Relaxed structures: SnSi4CGe4

In SnSi4CGe4, every Si atom was replaced by V or Pb. Each began in the structure of SnSi4CGe4, and the atoms and the lattice relaxed within its symmetry.

SnV4CGe4 (I-4m2), spin-polarized, unstable to distortion according to a learned potential, relaxed in PBEsol (VASP):
{"group": "I-4m2", "cell": {"a": 3.948, "c": 25.178}, "sites": [["C", "2c", 0, 0.5, 0.25], ["Ge", "4f", 0, 0.5, 0.0691], ["Ge", "4f", 0, 0.5, 0.6827], ["Sn", "2a", 0, 0, 0], ["V", "4e", 0, 0, 0.2553], ["V", "4e", 0, 0, 0.3747]]}

SnPb4CGe4 (I-4m2), relaxed in PBEsol (VASP):
{"group": "I-4m2", "cell": {"a": 4.276, "c": 30.765}, "sites": [["C", "2c", 0, 0.5, 0.25], ["Ge", "4f", 0, 0.5, 0.0505], ["Ge", "4f", 0, 0.5, 0.6576], ["Pb", "4e", 0, 0, 0.2124], ["Pb", "4e", 0, 0, 0.395], ["Sn", "2a", 0, 0, 0]]}

SnV4CGe4 (I-4m2), held on the lattice of SnSi4CGe4, spin-polarized, relaxed in r2SCAN (VASP):
{"group": "I-4m2", "cell": {"a": 3.815, "c": 27.426}, "sites": [["C", "2c", 0, 0.5, 0.25], ["Ge", "4f", 0, 0.5, 0.0653], ["Ge", "4f", 0, 0.5, 0.6855], ["Sn", "2a", 0, 0, 0], ["V", "4e", 0, 0, 0.2554], ["V", "4e", 0, 0, 0.3739]]}

SnV4CGe4 (I-4m2), held on the lattice of SnSi4CGe4, spin-polarized, relaxed in PBEsol (VASP):
{"group": "I-4m2", "cell": {"a": 3.8, "c": 27.444}, "sites": [["C", "2c", 0, 0.5, 0.25], ["Ge", "4f", 0, 0.5, 0.0684], ["Ge", "4f", 0, 0.5, 0.6835], ["Sn", "2a", 0, 0, 0], ["V", "4e", 0, 0, 0.2572], ["V", "4e", 0, 0, 0.3742]]}
